Relaxed structures: SrSbVO5

Biaxial strain was applied to SrSbVO5 in the (100) plane. Positive strain is tensile. Indices refer to the conventional cell of the ordered crystal (P-1). The atoms and the rest of the lattice relaxed, so that the only stress is the imposed one.

SrSbVO5 (P-1), relaxed in PBEsol (VASP):
{"group": "P-1", "cell": {"a": 5.827, "b": 6.984, "c": 7.054, "alpha": 105.18, "beta": 110.54, "gamma": 100.99}, "sites": [["O", "2i", 0.0324, 0.3992, 0.205], ["O", "2i", 0.0413, 0.2215, 0.6217], ["O", "2i", 0.2681, 0.9971, 0.9672], ["O", "2i", 0.3769, 0.6795, 0.6351], ["O", "2i", 0.383, 0.8028, 0.2988], ["Sb", "2i", 0.4005, 0.7498, 0.9589], ["Sr", "2i", 0.183, 0.1089, 0.3238], ["V", "2i", 0.1804, 0.6581, 0.3745]]}

SrSbVO5 (P-1), relaxed in r2SCAN (VASP):
{"group": "P-1", "cell": {"a": 5.858, "b": 7.042, "c": 7.144, "alpha": 105.68, "beta": 110.79, "gamma": 100.73}, "sites": [["O", "2i", 0.0293, 0.3988, 0.211], ["O", "2i", 0.0428, 0.2213, 0.6208], ["O", "2i", 0.2706, 0.9955, 0.9698], ["O", "2i", 0.3755, 0.6843, 0.6389], ["O", "2i", 0.3783, 0.7982, 0.3029], ["Sb", "2i", 0.4001, 0.7507, 0.9524], ["Sr", "2i", 0.183, 0.1065, 0.3234], ["V", "2i", 0.1777, 0.6583, 0.3771]]}

SrSbVO5 (P-1), -1% biaxial strain in the (100) plane, relaxed in HSE06 (VASP):
{"group": "P-1", "cell": {"a": 5.89, "b": 7.019, "c": 7.243, "alpha": 105.94, "beta": 110.84, "gamma": 100.46}, "sites": [["O", "2i", 0.0293, 0.3994, 0.2248], ["O", "2i", 0.0363, 0.2198, 0.6121], ["O", "2i", 0.2717, 0.9973, 0.9705], ["O", "2i", 0.3714, 0.7915, 0.3069], ["O", "2i", 0.3814, 0.6891, 0.6435], ["Sb", "2i", 0.3959, 0.7498, 0.9439], ["Sr", "2i", 0.1811, 0.1019, 0.321], ["V", "2i", 0.1793, 0.6589, 0.3849]]}

SrSbVO5 (P-1), -1% biaxial strain in the (100) plane, relaxed in PBEsol (VASP):
{"group": "P-1", "cell": {"a": 5.841, "b": 6.913, "c": 6.985, "alpha": 105.16, "beta": 110.19, "gamma": 101.12}, "sites": [["O", "2i", 0.0342, 0.3981, 0.1964], ["O", "2i", 0.0386, 0.2219, 0.6227], ["O", "2i", 0.2692, 0.9982, 0.9648], ["O", "2i", 0.3752, 0.6727, 0.6307], ["O", "2i", 0.3874, 0.8068, 0.2978], ["Sb", "2i", 0.4012, 0.7482, 0.9613], ["Sr", "2i", 0.1834, 0.1123, 0.3245], ["V", "2i", 0.1823, 0.6571, 0.3712]]}

SrSbVO5 (P-1), -1% biaxial strain in the (100) plane, relaxed in r2SCAN (VASP):
{"group": "P-1", "cell": {"a": 5.867, "b": 6.971, "c": 7.076, "alpha": 105.67, "beta": 110.41, "gamma": 100.84}, "sites": [["O", "2i", 0.0312, 0.3979, 0.2026], ["O", "2i", 0.0404, 0.2215, 0.6228], ["O", "2i", 0.2715, 0.9967, 0.9678], ["O", "2i", 0.3732, 0.6788, 0.6345], ["O", "2i", 0.3825, 0.8017, 0.3001], ["Sb", "2i", 0.4008, 0.7492, 0.9551], ["Sr", "2i", 0.1831, 0.1101, 0.3241], ["V", "2i", 0.1799, 0.6577, 0.3732]]}

SrSbVO5 (P-1), -2% biaxial strain in the (100) plane, relaxed in HSE06 (VASP):
{"group": "P-1", "cell": {"a": 5.901, "b": 6.948, "c": 7.17, "alpha": 105.94, "beta": 110.47, "gamma": 100.52}, "sites": [["O", "2i", 0.0308, 0.3982, 0.217], ["O", "2i", 0.0338, 0.2199, 0.6134], ["O", "2i", 0.273, 0.9988, 0.9696], ["O", "2i", 0.3746, 0.7944, 0.3041], ["O", "2i", 0.3793, 0.6837, 0.64], ["Sb", "2i", 0.3963, 0.7482, 0.9464], ["Sr", "2i", 0.1813, 0.1047, 0.3213], ["V", "2i", 0.1814, 0.6581, 0.3816]]}

SrSbVO5 (P-1), -2% biaxial strain in the (100) plane, relaxed in PBEsol (VASP):
{"group": "P-1", "cell": {"a": 5.864, "b": 6.843, "c": 6.914, "alpha": 105.16, "beta": 109.88, "gamma": 101.29}, "sites": [["O", "2i", 0.035, 0.2223, 0.6228], ["O", "2i", 0.0359, 0.3968, 0.1876], ["O", "2i", 0.2703, 0.9991, 0.962], ["O", "2i", 0.374, 0.6649, 0.6262], ["O", "2i", 0.3921, 0.8109, 0.2977], ["Sb", "2i", 0.4017, 0.7466, 0.9631], ["Sr", "2i", 0.184, 0.1156, 0.3255], ["V", "2i", 0.1844, 0.6559, 0.368]]}

SrSbVO5 (P-1), -2% biaxial strain in the (100) plane, relaxed in r2SCAN (VASP):
{"group": "P-1", "cell": {"a": 5.883, "b": 6.901, "c": 7.004, "alpha": 105.68, "beta": 109.88, "gamma": 101.17}, "sites": [["O", "2i", 0.0341, 0.3972, 0.1932], ["O", "2i", 0.0369, 0.2219, 0.6241], ["O", "2i", 0.2726, 0.9977, 0.9645], ["O", "2i", 0.3712, 0.6726, 0.6284], ["O", "2i", 0.3872, 0.8068, 0.2966], ["Sb", "2i", 0.4009, 0.7478, 0.9582], ["Sr", "2i", 0.183, 0.1144, 0.3249], ["V", "2i", 0.1826, 0.6574, 0.3689]]}

SrSbVO5 (P-1), -3% biaxial strain in the (100) plane, relaxed in HSE06 (VASP):
{"group": "P-1", "cell": {"a": 5.918, "b": 6.877, "c": 7.097, "alpha": 105.94, "beta": 110.03, "gamma": 100.72}, "sites": [["O", "2i", 0.0306, 0.2201, 0.6143], ["O", "2i", 0.0329, 0.3973, 0.2089], ["O", "2i", 0.2744, 0.0001, 0.9675], ["O", "2i", 0.3774, 0.6776, 0.6357], ["O", "2i", 0.3786, 0.7983, 0.3017], ["Sb", "2i", 0.3968, 0.7466, 0.949], ["Sr", "2i", 0.1816, 0.1081, 0.3221], ["V", "2i", 0.1838, 0.6575, 0.3782]]}

SrSbVO5 (P-1), -3% biaxial strain in the (100) plane, relaxed in PBEsol (VASP):
{"group": "P-1", "cell": {"a": 5.896, "b": 6.774, "c": 6.844, "alpha": 105.16, "beta": 109.66, "gamma": 101.47}, "sites": [["O", "2i", 0.031, 0.2228, 0.6223], ["O", "2i", 0.0375, 0.3951, 0.1791], ["O", "2i", 0.2716, 0.0001, 0.959], ["O", "2i", 0.3732, 0.6567, 0.6219], ["O", "2i", 0.3963, 0.8145, 0.2983], ["Sb", "2i", 0.4019, 0.7449, 0.9642], ["Sr", "2i", 0.185, 0.1188, 0.3267], ["V", "2i", 0.1863, 0.6544, 0.3651]]}

SrSbVO5 (P-1), -3% biaxial strain in the (100) plane, relaxed in r2SCAN (VASP):
{"group": "P-1", "cell": {"a": 5.91, "b": 6.831, "c": 6.933, "alpha": 105.68, "beta": 109.45, "gamma": 101.5}, "sites": [["O", "2i", 0.0324, 0.2223, 0.6245], ["O", "2i", 0.037, 0.3961, 0.1836], ["O", "2i", 0.2738, 0.9986, 0.9607], ["O", "2i", 0.3701, 0.665, 0.622], ["O", "2i", 0.3925, 0.812, 0.2945], ["Sb", "2i", 0.4012, 0.7464, 0.9608], ["Sr", "2i", 0.1834, 0.1187, 0.3264], ["V", "2i", 0.1854, 0.6565, 0.3647]]}

SrSbVO5 (P-1), -3% biaxial strain in the (100) plane, other dimensions held, relaxed in HSE06 (VASP):
{"group": "P-1", "cell": {"a": 5.845, "b": 6.878, "c": 7.097, "alpha": 105.94, "beta": 110.57, "gamma": 100.28}, "sites": [["O", "2i", 0.0319, 0.3972, 0.2058], ["O", "2i", 0.0377, 0.2212, 0.6197], ["O", "2i", 0.2726, 0.999, 0.9695], ["O", "2i", 0.3744, 0.6764, 0.6361], ["O", "2i", 0.381, 0.798, 0.3038], ["Sb", "2i", 0.4007, 0.7469, 0.9518], ["Sr", "2i", 0.1829, 0.1085, 0.3229], ["V", "2i", 0.1812, 0.6568, 0.3766]]}

SrSbVO5 (P-1), -3% biaxial strain in the (100) plane, other dimensions held, relaxed in PBEsol (VASP):
{"group": "P-1", "cell": {"a": 5.791, "b": 6.773, "c": 6.844, "alpha": 105.16, "beta": 110.06, "gamma": 100.7}, "sites": [["O", "2i", 0.0363, 0.3952, 0.1763], ["O", "2i", 0.0419, 0.2236, 0.6309], ["O", "2i", 0.2689, 0.999, 0.9617], ["O", "2i", 0.3678, 0.6565, 0.6214], ["O", "2i", 0.398, 0.8132, 0.2997], ["Sb", "2i", 0.4079, 0.7456, 0.9675], ["Sr", "2i", 0.1865, 0.1195, 0.3275], ["V", "2i", 0.1818, 0.6533, 0.362]]}

SrSbVO5 (P-1), -3% biaxial strain in the (100) plane, other dimensions held, relaxed in r2SCAN (VASP):
{"group": "P-1", "cell": {"a": 5.821, "b": 6.831, "c": 6.933, "alpha": 105.67, "beta": 110.3, "gamma": 100.45}, "sites": [["O", "2i", 0.0335, 0.3957, 0.1811], ["O", "2i", 0.0422, 0.2222, 0.6319], ["O", "2i", 0.2713, 0.9976, 0.9634], ["O", "2i", 0.3658, 0.6639, 0.6226], ["O", "2i", 0.3928, 0.8091, 0.2966], ["Sb", "2i", 0.4077, 0.7474, 0.9641], ["Sr", "2i", 0.1858, 0.1193, 0.3277], ["V", "2i", 0.1804, 0.655, 0.362]]}
